Trigonal RbOsF6 from first principles

RbOsF6 was derived from RbRuF6 (R-3m) by replacing Ru by Os.

HSE06: hybrid DFT (our DFT code), gave the structure
r2SCAN: meta-GGA DFT (our DFT code), relaxed for itself
r2SCAN+SOC: meta-GGA DFT (VASP), at the HSE06 geometry

Computing times, on virtual CPUs of a shared AMD EPYC server
Method | k-points | One run
HSE06 (our DFT code) | 5×5×5 | 47 s on 4 CPUs
HSE06 (VASP) | 3×3×3 | not given
r2SCAN (our DFT code) | 5×5×5 | 33 s on 1 CPU
SCAN (GPAW) | 5×5×5 | not given
MGGAC (VASP) | 5×5×5 | not given
r2SCAN+SOC (VASP) | 5×5×5 | not given
RS-DDH (VASP) | 3×3×3 | not given
One run is the wall time to compute the 8-atom cell from scratch, at fixed geometry with those k-points, plus any analysis of its bands, orbitals and charges, which differs between methods. One run of RS-DDH (VASP) leaves out the run for its permittivity. Semilocal runs correct the energies, forces and stresses of HSE06 (VASP) for a coarse k-mesh, and a single run's time leaves them out.

Bulk RbOsF6 was computed with parallel spins. At its relaxed geometry under PBEsol, the lower of two antiparallel starts ends within 15 meV per magnetic atom, so the true order is left open.

The crystal is trigonal (R-3m). Its primitive cell in JSON:
{"lattice_angstrom": [[3.9377, 2.2735, 2.6311], [-3.9377, 2.2735, 2.6311], [0.0, -4.5469, 2.6311]], "species": ["F", "F", "F", "F", "F", "F", "Rb", "Os"], "fractional": [[0.7518, 0.4183, 0.7518], [0.2482, 0.5817, 0.2482], [0.7518, 0.7518, 0.4183], [0.2482, 0.2482, 0.5817], [0.4183, 0.7518, 0.7518], [0.5817, 0.2482, 0.2482], [0.0, 0.0, 0.0], [0.5, 0.5, 0.5]]}

Property | Method and value
Band gap (eV) | HSE06 gives 3.66, r2SCAN gives 2.07, r2SCAN+SOC gives 1.76
Formation energy (eV/atom) | HSE06 gives −2.307, r2SCAN gives −2.415
Spin moment per atom (μB) | HSE06 gives 0.38, r2SCAN gives 0.38, r2SCAN+SOC gives 0.36
Volume per atom (Å³) | HSE06 gives 17.67, r2SCAN gives 16.45

The hybrid RS-DDH in the program VASP disagrees on the band gap, giving 6.42 eV.

A sample of this composition has been made, with a cell that fits R-3 (quoted by Mazej et al., 2007).

At 0 K, HSE06 finds a vibration that is very soft or unstable.